Relaxed structures from a DFT study of Mg on Ba's site in BaTiO3 (P4mm)

They can include metastable forms and reference structures, such as a clean host or a free molecule. Learned potentials proposed many of the starting structures, and made any amorphous part.

A periodic cell (12 Ba, 36 O and 12 Ti atoms), relaxed in HSE06:
60
Lattice="-3.972 -7.944 -4.1134 3.972 -7.944 4.1134 -7.944 3.972 4.1134" pbc="T T T"
Ti -6.025 -5.905 -2.165
O -1.968 -11.931 -1.99
O -3.929 -9.944 -1.993
O -5.943 -7.986 -1.991
O -1.969 -7.959 -1.99
O -7.914 -5.969 -1.997
O -3.941 -5.973 -1.996
O -1.97 -3.99 -1.991
Ba -4.004 -7.932 -0.033
Ba -7.978 -3.973 -0.035
Ba -4.003 -3.964 -0.035
O -1.986 -13.909 0.141
O -5.955 -9.933 0.141
O -1.983 -9.933 0.137
O -9.93 -5.958 0.148
O -5.958 -5.963 0.142
O -1.987 -5.962 0.143
O -5.957 -1.992 0.148
O -1.987 -1.993 0.143
Ti -6.032 -9.956 1.948
Ti -2.055 -9.873 1.945
Ti -6.034 -5.986 1.947
Ti -10.009 -5.934 1.95
Ti -10.002 -1.965 1.95
Ti -6.032 -2.014 1.95
Ti -2.062 -1.935 1.949
Ti -2.063 -5.903 1.951
O -1.971 -11.96 2.119
O -5.939 -11.903 2.12
O -7.898 -9.93 2.12
O -3.928 -9.937 2.118
O 0.039 -9.944 2.118
O -1.966 -7.981 2.121
O 2.003 -7.963 2.122
O -5.94 -7.932 2.123
O -7.899 -5.959 2.118
O -3.929 -5.964 2.119
O 0.043 -5.971 2.119
O -5.942 -3.957 2.125
O -1.968 -4.011 2.124
O -7.91 -1.99 2.119
O -3.933 -1.993 2.119
O -5.942 0.01 2.123
Ba -7.971 -7.934 4.08
Ba -4.002 -7.944 4.082
Ba -0.027 -7.938 4.079
Ba -7.974 -3.962 4.077
Ba -4.002 -3.972 4.084
Ba -0.029 -3.964 4.084
Ba -7.976 0.009 4.076
Ba -4.006 0.001 4.08
O -5.958 -9.928 4.26
O -5.955 -5.956 4.259
O -1.982 -5.965 4.256
O -5.957 -1.986 4.26
Ti -2.045 -5.984 6.06
Ti -6.025 -5.932 6.063
Ti -6.037 -1.96 6.063
O -3.93 -5.96 6.234
Ba -4 -3.965 8.192

A periodic cell (12 Ba, 36 O and 12 Ti atoms), relaxed in DD-RSH-CAM:
60
Lattice="-3.972 -7.944 -4.1134 3.972 -7.944 4.1134 -7.944 3.972 4.1134" pbc="T T T"
Ti -6.025 -5.897 -2.17
O -1.969 -11.915 -1.994
O -3.928 -9.937 -2.002
O -5.947 -7.984 -1.997
O -1.975 -7.941 -1.995
O -7.913 -5.967 -2.001
O -3.94 -5.966 -2.002
O -1.978 -3.973 -1.996
Ba -4.01 -7.934 -0.043
Ba -7.977 -3.976 -0.037
Ba -4.004 -3.965 -0.043
O -1.989 -13.902 0.149
O -5.96 -9.936 0.145
O -1.989 -9.93 0.149
O -9.929 -5.957 0.148
O -5.962 -5.962 0.149
O -1.99 -5.96 0.147
O -5.961 -1.992 0.16
O -1.99 -1.988 0.15
Ti -6.03 -9.963 1.939
Ti -2.059 -9.869 1.942
Ti -10.01 -5.964 1.943
Ti -6.034 -5.993 1.943
Ti -2.064 -5.9 1.943
Ti -9.999 -1.992 1.945
Ti -6.034 -2.021 1.949
Ti -2.067 -1.928 1.948
O -1.978 -11.958 2.114
O -5.94 -11.895 2.118
O -7.893 -9.927 2.114
O -3.928 -9.933 2.116
O 0.035 -9.938 2.116
O -1.975 -7.984 2.118
O -5.942 -7.924 2.119
O 1.999 -7.946 2.121
O -7.899 -5.955 2.117
O -3.929 -5.962 2.115
O 0.049 -5.965 2.115
O -5.945 -3.955 2.122
O -1.973 -4.012 2.118
O -7.911 -1.984 2.116
O -3.934 -1.995 2.117
O -5.948 0.011 2.121
Ba -7.975 -7.939 4.074
Ba -4.006 -7.944 4.083
Ba -0.035 -7.934 4.076
Ba -7.976 -3.965 4.074
Ba -4.01 -3.978 4.082
Ba -0.037 -3.961 4.073
Ba -7.98 0.006 4.067
Ba -4.007 -0.003 4.076
O -5.96 -9.928 4.266
O -5.961 -5.958 4.265
O -1.989 -5.963 4.26
O -5.959 -1.984 4.268
Ti -6.033 -5.963 6.058
Ti -2.048 -5.992 6.053
Ti -6.036 -1.99 6.062
O -3.93 -5.955 6.227
Ba -4.003 -3.969 8.182

A periodic cell (11 Ba, 1 Mg, 36 O and 12 Ti atoms, charge +4), relaxed in HSE06:
60
Lattice="-3.972 -7.944 -4.1134 3.972 -7.944 4.1134 -7.944 3.972 4.1134" pbc="T T T"
Ti -5.821 -5.902 -2.167
O -3.919 -9.948 -1.985
O -5.93 -7.98 -2
O -3.918 -5.968 -2.046
O -7.942 -5.923 -2.022
Ti -2.077 -9.909 -1.838
Ba -3.916 -3.969 -0.074
O -1.996 -9.944 -0.013
Ba -3.976 -7.905 -0.034
Ba -7.923 -4.006 0.012
O -5.935 -2.032 0.012
O -1.889 -13.962 0.124
O -5.926 -5.957 0.113
O -1.966 -5.97 0.119
O -1.907 -1.909 0.065
O -5.948 -10.025 0.297
Ti -1.958 -1.876 1.838
Ti -6.009 -5.888 1.908
Ti -2.068 -5.845 1.919
Ti -9.912 -2.099 1.886
Ti -5.939 -2.09 1.883
Ti 1.856 -9.932 1.957
O -9.862 -7.906 2.024
O -7.892 -5.934 2.033
O -7.868 -1.993 2.048
O -3.938 -1.997 2.034
O -5.893 -0.055 2.022
O -1.944 -11.993 2.064
Ti -2.092 -9.879 2.107
O 0.037 -9.921 2.064
Ti -5.987 -9.701 2.057
O -2.011 -8.078 2.097
O -5.95 -7.912 2.12
O -3.928 -5.958 2.095
O 0.088 -5.966 2.071
O -9.867 -3.966 2.117
O -5.922 -3.96 2.061
O -1.939 -4.003 2.055
O -3.969 -10.044 2.153
O 2.113 -7.897 2.204
O -7.828 -10.07 2.28
Mg 3.417 -7.417 3.71
O -6.148 2.212 3.874
Ba 0.06 -7.958 3.978
Ba 0.025 -3.977 4.045
Ba -3.968 -3.924 4.041
Ba -7.944 -7.898 4.11
Ba -4.005 -7.919 4.091
Ba -7.95 -3.938 4.096
Ba -3.911 -0.053 4.073
Ba -7.974 -0.017 4.078
O -5.909 -9.997 4.195
O -1.954 -5.921 4.207
O -5.9 -1.984 4.194
O -5.888 -5.888 4.269
Ti -1.754 -6.259 5.954
Ti -6.036 -1.935 5.986
O -5.854 -7.853 6.192
O -3.747 -5.781 6.351
O -3.113 -4.905 7.299

A periodic cell (11 Ba, 1 Mg, 36 O and 12 Ti atoms, charge +3, net moment 1 μB), relaxed in HSE06:
60
Lattice="-3.972 -7.944 -4.1134 3.972 -7.944 4.1134 -7.944 3.972 4.1134" pbc="T T T"
Ti -5.824 -5.945 -2.201
O -1.938 -7.961 -1.976
O -3.927 -5.96 -2.008
O -3.906 -9.932 -1.944
Ti -2.093 -9.784 -1.884
O -5.958 -7.947 -1.922
Ba -3.947 -3.945 -0.069
O -1.986 -9.923 0.033
Ba -3.986 -7.864 -0.024
Ba -7.948 -3.988 -0.022
Ba -0.034 -3.931 -0.034
O -1.825 -14.089 0.095
O -1.957 -5.956 0.142
O -5.94 -5.922 0.126
O -5.951 -2.029 0.052
O -1.86 -1.838 0.105
O -5.95 -10.01 0.242
Ti -6.042 -5.863 1.922
Ti -2.064 -5.821 1.934
Ti -5.993 -2.039 1.881
Ti -9.94 -1.947 1.887
Ti -1.998 -1.859 1.886
O -1.957 -12.011 2.018
Ti -2.049 -9.875 1.999
Ti -5.968 -9.718 2.013
O -3.901 -1.976 2.04
O -5.918 -0.034 2.036
O -4.038 -13.844 2.068
O -3.98 -10.046 2.125
O 0.018 -9.948 2.078
O -2.005 -8.068 2.099
O -9.853 -7.977 2.067
O -5.973 -7.93 2.083
O -3.919 -5.95 2.102
O 0.095 -5.983 2.098
O -7.895 -5.93 2.058
O -1.932 -3.979 2.059
O -5.923 -3.949 2.084
O -7.87 -1.988 2.072
O -9.882 -0.013 2.091
O -7.785 -10.196 2.263
Ba -3.978 -7.915 4.049
Ba 0.025 -7.949 4.013
Ba -3.981 -3.921 4.036
Ba -3.959 0.017 4.045
Ba -7.964 -7.923 4.076
Ba 0.024 -3.975 4.056
Ba -7.953 -3.903 4.096
O -6.058 2.078 4.084
O -5.891 -9.911 4.225
O -5.965 -5.943 4.214
O -1.965 -5.889 4.217
O -5.894 -1.976 4.222
Ti -1.888 -6.173 5.997
Ti -6.052 -5.928 6.011
Ti -6.024 -1.895 6.015
O -3.944 -6.017 6.137
O -5.854 -4.032 6.243
O -2.588 -4.785 7.418
Mg -4.457 -3.705 7.689

A periodic cell (11 Ba, 1 Mg, 36 O and 12 Ti atoms, charge +4), relaxed in DD-RSH-CAM:
60
Lattice="-3.972 -7.944 -4.1134 3.972 -7.944 4.1134 -7.944 3.972 4.1134" pbc="T T T"
Ti -5.826 -5.908 -2.181
O -3.91 -9.946 -1.978
O -5.927 -7.972 -2.006
O -1.929 -7.944 -1.991
O -3.913 -5.956 -2.042
O -7.942 -5.934 -2.039
Ti -2.094 -9.866 -1.84
Ba -3.931 -3.979 -0.079
O -2.01 -9.935 -0.002
Ba -3.989 -7.889 -0.041
Ba -7.944 -4.011 -0.001
O -5.941 -2.048 0.016
O -1.9 -1.906 0.047
O -1.871 -13.989 0.123
O -5.936 -5.953 0.118
O -1.966 -5.97 0.13
O -5.958 -10.015 0.322
Ti -1.979 -1.868 1.819
Ti -6.018 -5.885 1.903
Ti -2.071 -5.83 1.919
Ti -9.936 -2.057 1.883
Ti -5.969 -2.087 1.858
O -1.952 -11.997 2.044
Ti 1.835 -9.924 1.966
O -9.87 -7.92 2.043
O -7.887 -5.927 2.046
O -1.942 -3.995 2.047
O -7.851 -2.003 2.041
O -3.901 -1.993 2.018
O -5.887 -0.071 2.007
Ti -2.106 -9.878 2.072
O 0.034 -9.932 2.061
Ti -5.991 -9.691 2.067
O -2.012 -8.086 2.091
O -5.959 -7.907 2.118
O -3.925 -5.952 2.091
O 0.085 -5.964 2.071
O -5.918 -3.959 2.053
O -9.826 0.065 2.087
O -3.974 -10.03 2.153
O 2.096 -7.926 2.2
O -7.818 -10.091 2.292
Mg 3.4 -7.459 3.66
O -6.121 2.145 3.924
Ba 0.05 -7.967 3.961
Ba 0.005 -3.969 4.037
Ba -3.976 -3.915 4.04
Ba -7.954 -7.892 4.098
Ba -4.004 -7.916 4.076
Ba -7.942 -3.929 4.089
Ba -7.977 -0.017 4.077
Ba -3.915 -0.049 4.064
O -5.896 -9.962 4.212
O -1.946 -5.949 4.209
O -5.896 -1.977 4.222
O -5.873 -5.9 4.299
Ti -1.746 -6.283 5.942
Ti -6.042 -1.909 5.997
O -3.652 -5.715 6.376
O -3.039 -4.918 7.381

A periodic cell (11 Ba, 1 Mg, 36 O and 12 Ti atoms, charge +3, net moment 1 μB), relaxed in DD-RSH-CAM:
60
Lattice="-3.972 -7.944 -4.1134 3.972 -7.944 4.1134 -7.944 3.972 4.1134" pbc="T T T"
Ti -5.822 -5.955 -2.221
O -3.897 -9.925 -1.951
O -1.944 -7.955 -1.982
O -3.925 -5.95 -2.015
O -1.956 -3.978 -2.02
Ti -2.097 -9.765 -1.905
O -5.944 -7.941 -1.927
Ba -3.969 -3.955 -0.064
O -1.997 -9.912 0.03
Ba -3.994 -7.85 -0.023
Ba -7.958 -3.998 -0.027
Ba -0.033 -3.941 -0.021
O -1.814 -14.103 0.089
O -5.94 -5.918 0.15
O -5.958 -2.033 0.06
O -1.847 -1.828 0.096
O -1.963 -5.95 0.154
O -5.948 -9.997 0.264
Ti -6.051 -5.857 1.933
Ti -2.063 -5.808 1.934
Ti -6.016 -2.038 1.873
Ti -9.951 -1.931 1.881
Ti -1.997 -1.848 1.872
O -1.963 -12.019 2.001
Ti -2.067 -9.879 1.975
Ti -5.965 -9.699 2.021
O -3.873 -1.972 2.028
O -5.913 -0.047 2.04
O -3.982 -10.035 2.128
O 0.007 -9.947 2.075
O -2.009 -8.082 2.099
O -9.863 -7.994 2.075
O -5.973 -7.914 2.094
O 0.087 -5.99 2.109
O -7.898 -5.919 2.068
O -3.909 -5.937 2.113
O -1.927 -3.975 2.059
O -5.925 -3.941 2.089
O -7.872 -1.984 2.07
O -7.761 -10.194 2.273
Ba 0.021 -7.955 4.009
Ba -3.969 -7.91 4.034
Ba -3.99 -3.908 4.033
Ba -7.98 -7.921 4.061
Ba 0.019 -3.963 4.05
Ba -7.957 -3.893 4.09
Ba -3.948 0.005 4.054
O -6.037 2.063 4.076
O -5.882 -9.884 4.234
O -5.981 -5.945 4.223
O -5.897 -1.98 4.248
O -1.967 -5.875 4.259
Ti -1.85 -6.182 6.026
Ti -6.092 -5.94 6.009
Ti -6.035 -1.904 6.029
O -3.975 -6.098 6.127
O -0.04 -5.935 6.175
O -5.831 -4.046 6.246
O -2.531 -4.792 7.367
Mg -4.438 -3.708 7.666

A periodic cell (11 Ba, 1 Mg, 36 O and 12 Ti atoms, charge +1, net moment 1 μB), relaxed in DD-RSH-CAM:
60
Lattice="-3.972 -7.944 -4.1134 3.972 -7.944 4.1134 -7.944 3.972 4.1134" pbc="T T T"
Ti -6.101 -5.939 -2.209
O -1.975 -11.97 -1.994
O -3.967 -9.939 -1.958
O -5.961 -7.942 -1.964
O -1.983 -7.931 -1.962
O -7.964 -5.95 -1.987
O -3.981 -5.967 -1.998
O -2 -3.996 -1.98
Ba -7.961 -3.97 -0.052
Ba -3.993 -7.929 0.005
Ba -3.976 -3.943 0.01
O -2.062 -13.892 0.144
O -1.986 -5.961 0.146
O -5.979 -9.938 0.201
O -1.986 -9.941 0.167
O -9.923 -5.958 0.177
O -5.969 -5.973 0.184
O -5.954 -1.986 0.154
O -1.969 -1.975 0.151
Ti -2.01 -9.877 1.94
Ti -2.021 -5.899 1.922
Ti -9.985 -5.846 1.922
Ti -9.772 -1.985 1.919
Ti -5.886 -1.947 1.935
Ti -1.895 -1.869 1.896
Ti -5.959 -9.885 1.983
Ti -6.029 -5.917 1.954
O -1.926 -11.998 2.133
O -3.962 -9.986 2.117
O 0.032 -9.931 2.119
O -5.974 -7.993 2.138
O -1.988 -8.005 2.113
O -3.934 -5.975 2.109
O 0.019 -5.999 2.107
O -7.929 -5.948 2.126
O -5.949 -3.99 2.114
O -1.969 -4.005 2.101
O -7.943 -1.988 2.125
O -3.994 -1.969 2.092
O -5.98 0 2.124
O -7.936 -10.054 2.23
O 2.093 -7.993 2.187
Ba 0.02 -7.941 4.039
Ba -3.967 -3.946 3.957
Ba -7.97 -7.979 4.063
Ba -3.963 -7.918 4.051
Ba -7.93 -3.96 4.097
Ba -0.035 -3.938 4.058
Ba -7.94 0.041 4.093
Ba -3.991 0.002 4.111
O -5.886 -9.912 4.271
O -5.947 -5.965 4.277
O -1.992 -5.95 4.287
O -5.936 -1.999 4.279
Ti -6.024 -5.978 6.059
Ti -2.025 -5.962 6.066
Ti -6.01 -1.922 6.072
O -3.954 -5.897 6.3
O -2.096 -4.01 6.324
Mg -3.994 -3.995 7.065
